Relaxed structures: PdNi7Ge2Si6

One point defect at a time was put into PdNi7Ge2Si6: Ni vacancy (next to 4 Ni and 6 Si); Ge interstitial. The perfect cell has 32 atoms. Its lattice was held, and the atoms relaxed.

A neutral Ni vacancy (next to 4 Ni and 6 Si) in PdNi7Ge2Si6 (Pm), 32-atom cell, relaxed in r2SCAN:
31
Lattice="0 -6.7597 0 7.7295 0 -0.0424 -0.6597 -3.3799 7.7375" pbc="T T T"
Pd 6.944 -5.07 0.602
Pd 6.956 -1.69 0.575
Ni 3.041 -6.758 0.704
Ni 3.041 -3.381 0.704
Si 1.543 -5.07 0.882
Si 1.543 -1.69 0.954
Ge 4.551 -1.69 1.511
Ge 4.508 -5.07 1.576
Ge 6.646 -6.765 2.393
Ge 6.646 -3.374 2.393
Si 2.095 -6.754 2.996
Si 2.095 -3.386 2.996
Ni 0.547 -5.07 3.125
Ni 4.34 -6.808 3.215
Ni 4.34 -3.332 3.215
Ni 0.529 -1.69 3.157
Ni 2.712 -8.45 4.605
Ni 6.612 -6.717 4.665
Si 4.821 -5.07 4.732
Ni 6.612 -3.422 4.665
Si 5.003 -8.45 4.786
Si 0.444 -8.45 5.429
Si 0.555 -5.07 5.369
Si 2.432 -6.714 6.139
Si 2.432 -3.426 6.139
Si 5.563 -6.745 6.675
Si 5.563 -3.395 6.675
Ni 3.951 -8.45 6.914
Ni 3.927 -5.07 6.876
Ni 0.202 -6.735 6.95
Ni 0.202 -3.405 6.95

A neutral Ni vacancy (next to 4 Ni and 6 Si) in PdNi7Ge2Si6 (Pm), 32-atom cell, relaxed in PBEsol:
31
Lattice="0 -6.7544 0 7.6893 0 -0.0114 -0.6254 -3.3772 7.7022" pbc="T T T"
Pd 6.908 -5.066 0.617
Pd 6.921 -1.689 0.595
Ni 3.044 -6.752 0.703
Ni 3.044 -3.379 0.703
Si 1.545 -5.066 0.863
Si 1.547 -1.689 0.941
Ge 4.523 -1.689 1.539
Ge 4.486 -5.066 1.601
Ge 6.624 -6.76 2.4
Ge 6.624 -3.371 2.4
Si 2.086 -6.74 3.003
Si 2.086 -3.392 3.003
Ni 0.537 -5.066 3.11
Ni 0.527 -1.689 3.148
Ni 4.327 -6.805 3.235
Ni 4.327 -3.326 3.235
Ni 2.721 -8.443 4.581
Ni 6.608 -6.698 4.67
Si 4.803 -5.066 4.727
Ni 6.608 -3.433 4.67
Si 5.016 -8.443 4.78
Si 0.447 -8.443 5.415
Si 0.572 -5.066 5.352
Si 2.463 -6.701 6.098
Si 2.463 -3.431 6.098
Si 5.553 -6.74 6.683
Si 5.553 -3.391 6.683
Ni 3.945 -8.443 6.904
Ni 0.23 -6.726 6.934
Ni 3.928 -5.066 6.879
Ni 0.23 -3.405 6.934

A neutral Ge interstitial in PdNi7Ge2Si6 (Pm), 32-atom cell, relaxed in r2SCAN:
33
Lattice="0 -6.7597 0 7.7295 0 -0.0424 -0.6597 -3.3799 7.7375" pbc="T T T"
Pd 6.919 -5.037 0.484
Pd 6.947 -1.79 0.49
Si 1.454 -1.598 0.516
Ni 3.091 -6.817 0.583
Ge 2.863 -3.657 0.728
Si 1.394 -5.401 1.034
Ge 4.706 -1.634 1.368
Ge 4.645 -5.238 1.495
Ni 2.705 -1.915 2.232
Ge 6.643 -6.814 2.308
Ge 6.644 -3.413 2.327
Si 2.061 -6.715 3.02
Ni 4.374 -3.491 3.142
Ni 4.338 -6.825 3.195
Ni 0.442 -5.167 3.166
Ni 0.441 -1.672 3.163
Si 1.87 -3.475 3.47
Ni 2.769 -8.415 4.619
Ni 6.648 -6.792 4.591
Ni 2.763 -5.164 4.583
Ni 6.733 -3.406 4.571
Si 5.062 -8.519 4.675
Si 5.074 -5.087 4.664
Si 0.516 -8.426 5.365
Si 0.478 -5.117 5.423
Si 2.513 -6.766 6.126
Si 2.439 -3.403 6.08
Si 5.534 -6.794 6.541
Si 5.644 -3.393 6.543
Ni 4.052 -4.998 6.739
Ni 4.007 -8.566 6.8
Ni 0.208 -6.794 6.895
Ni 0.193 -3.317 6.877

A neutral Ge interstitial in PdNi7Ge2Si6 (Pm), 32-atom cell, relaxed in PBEsol:
33
Lattice="0 -6.7544 0 7.6893 0 -0.0114 -0.6254 -3.3772 7.7022" pbc="T T T"
Pd 6.88 -5.033 0.502
Pd 6.925 -1.782 0.496
Si 1.475 -1.597 0.493
Ni 3.096 -6.8 0.6
Ge 2.898 -3.651 0.715
Si 1.396 -5.38 1.031
Ge 4.707 -1.633 1.399
Ge 4.627 -5.233 1.551
Ni 2.699 -1.902 2.227
Ge 6.628 -6.81 2.309
Ge 6.621 -3.405 2.336
Si 2.051 -6.711 3.035
Ni 0.44 -1.673 3.138
Ni 4.326 -6.835 3.221
Ni 0.428 -5.167 3.151
Ni 4.347 -3.474 3.172
Si 1.85 -3.484 3.42
Ni 2.783 -8.446 4.601
Ni 6.645 -6.788 4.594
Ni 2.777 -5.141 4.559
Ni 6.722 -3.405 4.582
Si 5.068 -8.513 4.679
Si 5.077 -5.085 4.66
Si 0.525 -8.423 5.341
Si 0.478 -5.113 5.408
Si 2.515 -6.764 6.059
Si 2.457 -3.406 6.069
Si 5.532 -6.789 6.546
Si 5.615 -3.387 6.559
Ni 4.038 -5.012 6.742
Ni 3.984 -8.528 6.817
Ni 0.241 -6.803 6.88
Ni 0.208 -3.308 6.858
